Relaxed structures: TlGaPAs

Films of TlGaPAs with (11-20) faces were cut to different thicknesses. Each has the bulk's composition, and bare surfaces. Indices refer to the conventional cell of the ordered crystal (R3m). The in-plane lattice was held at the bulk's, and all atoms relaxed.

The (11-20) surface of TlGaPAs (R3m), 4.1 Å film, relaxed in PBEsol (VASP):
8
Lattice="7.1448 0.0001 0 -2.3832 6.738 0 0 0 15.0635" pbc="T T F"
P 3.869 2.51 6.201
As -1.14 5.675 6.298
Tl 3.434 0.185 7.192
Ga 5.743 3.422 7.213
Ga 6.934 0.053 7.851
Tl 2.242 3.554 7.871
As 0.052 2.306 8.765
P 2.677 5.879 8.863

The (11-20) surface of TlGaPAs (R3m), 6.2 Å film, relaxed in PBEsol (VASP):
12
Lattice="7.1448 0.0001 0 -2.3832 6.738 0 0 0 17.127" pbc="T T F"
P 3.709 2.638 6.21
As -1.362 5.813 6.328
Tl 3.423 0.151 6.777
Ga 5.742 3.453 6.948
As 0.081 2.321 8.564
Tl 2.644 3.288 8.564
P 2.652 5.877 8.564
Ga -2.213 6.519 8.564
Ga 5.742 3.453 10.179
Tl 3.423 0.151 10.35
As -1.362 5.813 10.799
P 3.709 2.638 10.917

The (11-20) surface of TlGaPAs (R3m), 8.3 Å film, relaxed in PBEsol (VASP):
16
Lattice="7.1448 0.0001 0 -2.3832 6.738 0 0 0 19.1905" pbc="T T F"
P 3.731 2.616 6.132
As -1.349 5.815 6.355
Tl 3.396 0.194 6.931
Ga 5.684 3.471 7.036
Tl 2.515 3.352 8.325
Ga -2.306 6.602 8.487
As 0.014 2.369 8.624
P 2.597 5.901 8.674
P 3.789 2.532 10.517
As -1.178 5.738 10.567
Ga -1.115 3.233 10.704
Tl 1.323 6.721 10.865
Ga 6.876 0.102 12.154
Tl 2.205 3.563 12.26
As -0.157 2.446 12.836
P 2.539 5.985 13.058
